BiSb3STe5 (R3m)

The starting structure is that of BiSb3Te6 (R3m), with 1/6 of the Te replaced by S in one ordered arrangement.

How was it computed?
Structure relaxed by r2SCAN+rVV10 in our DFT code. Also run on that structure: the hybrid HSE06 (our DFT code). Relaxed separately: rVV10 (our DFT code) and SCAN+rVV10 (VASP).

Computing times, on virtual CPUs of a shared AMD EPYC server
Method | k-points | One run
r2SCAN+rVV10 (our DFT code) | 8×8×8 | 2.2 min on 2 CPUs
r2SCAN+rVV10 (VASP) | 8×8×8 | not given
rVV10 (our DFT code) | 8×8×8 | 2.4 min on 2 CPUs
MS2 (VASP) | 8×8×8 | not given
SCAN+rVV10 (VASP) | 8×8×8 | not given
DD-r2SCANH (VASP) | 4×4×4 | not given
HSE06 (our DFT code) | 8×8×8 | 1.9 min on 16 CPUs
One run is the wall time to compute the 10-atom cell from scratch, at fixed geometry with those k-points, plus any analysis of its bands, orbitals and charges, which differs between methods. One run of DD-r2SCANH (VASP) leaves out the run for its permittivity.

Spin-orbit coupling is left out of the properties listed below, though the crystal holds Bi, Sb and Te. The formation energy's elemental references include the S8 molecule. SCAN+rVV10 is the meta-GGA SCAN with nonlocal correlation for dispersion forces. SCAN+rVV10 typically makes a semiconductor's gap 0.8 eV too narrow.

Where are the atoms?
The crystal is trigonal (R3m). Its primitive cell in POSCAR format:
BiSb3STe5
1.0
4.2504 0 0
-2.1252 -3.681 0
0 2.454 -20.2102
S Sb Te Bi
1 3 5 1
Direct
0.3906 0.7811 0.1717
0.7038 0.4076 0.1115
0.3045 0.609 0.9135
0.7966 0.5932 0.3899
0.6094 0.2189 0.8283
0.1021 0.2042 0.3063
0.894 0.788 0.6821
0.0046 0.0092 0.0138
0.4967 0.9933 0.49
0.1977 0.3953 0.593

Bi has 6 Te at 3.04 to 3.22 Å.

What does the calculation predict?
Band gap (eV): r2SCAN+rVV10 gives 0.42, HSE06 gives 0.60, rVV10 gives 0.22, SCAN+rVV10 gives 0.29
Formation energy (eV/atom): r2SCAN+rVV10 gives −0.171, rVV10 gives −0.164, SCAN+rVV10 gives −0.121
Volume per atom (Å³): r2SCAN+rVV10 gives 31.62, rVV10 gives 32.86, SCAN+rVV10 gives 31.21
Harmonic-mean electron mass (m_e): r2SCAN+rVV10 gives 0.162, HSE06 gives 0.358
Harmonic-mean hole mass (m_e): r2SCAN+rVV10 gives 0.32, HSE06 gives 0.30

In r2SCAN+rVV10 the gap is nearly direct; the conduction edge is mainly Sb p and Te p.